YSc5Se3S3 (Cm)

YSc5Se3S3 was modelled from Sc2SeS (R3m) by replacing 16.7% of the Sc by Y in an ordered pattern.

The geometry is from r2SCAN (500 eV cutoff) under symmetry constraints. Values from the hybrid HSE06 and PBEsol follow a separate relaxation.

Computing times, on virtual CPUs of a shared Intel Xeon server
Method | k-points | One run
r2SCAN | 6×6×5 | 2.7 min on 2 CPUs
PBEsol | 6×6×5 | 3.2 min on 1 CPU
r2SCAN+rVV10 | 6×6×5 | 1.8 min on 2 CPUs
HSE06 | 6×6×5 | 2.8 min on 8 CPUs
One run is the wall time to compute the 12-atom cell from scratch, at fixed geometry with those k-points, plus any analysis of its bands, orbitals and charges, which differs between methods.

The formation energy's elemental references include the S8 molecule. HSE06 tends to make a metal's bands too wide and its moments too large, so a GGA is often nearer to measurement. The density of states is a broadened average over interpolated bands, and can be 20% or more from the value at the Fermi level itself.

Formation energy (eV/atom): r2SCAN gives −2.016, HSE06 gives −1.951, PBEsol gives −1.891
Volume per atom (Å³): r2SCAN gives 19.68, HSE06 gives 19.44, PBEsol gives 18.95
Bulk modulus (GPa): PBEsol gives 98
Density of states within 0.4 eV of E_F (states/eV per atom): r2SCAN gives 0.32, HSE06 gives 0.21, PBEsol gives 0.32
Shear modulus (GPa): PBEsol gives 60
Debye temperature from elasticity (K): PBEsol gives 442

It has no band gap in r2SCAN, and the states at the Fermi level are mainly Sc d. It has none in HSE06 either.

At 0 K, r2SCAN finds no imaginary vibration at the zone centre. Its r2SCAN energy of mixing from Sc2SeS and Y2SeS in the R3m structure is +20 meV/atom.

data_YSc5Se3S3
_symmetry_space_group_name_H-M 'Cm'
_symmetry_Int_Tables_number 8
_cell_length_a 6.452
_cell_length_b 11.175
_cell_length_c 6.893
_cell_angle_alpha 90
_cell_angle_beta 108.18
_cell_angle_gamma 90
loop_
_atom_site_label
_atom_site_fract_x
_atom_site_fract_y
_atom_site_fract_z
S1 0.4012 0.3282 0.2198
S2 0.4177 0 0.2203
Y1 0.9997 0 0.9975
Sc1 0.4999 0.1667 0.0008
Sc2 0.3121 0.1642 0.4435
Sc3 0.82 0 0.4441
Se1 0.0779 0.1714 0.7227
Se2 0.5668 0 0.7232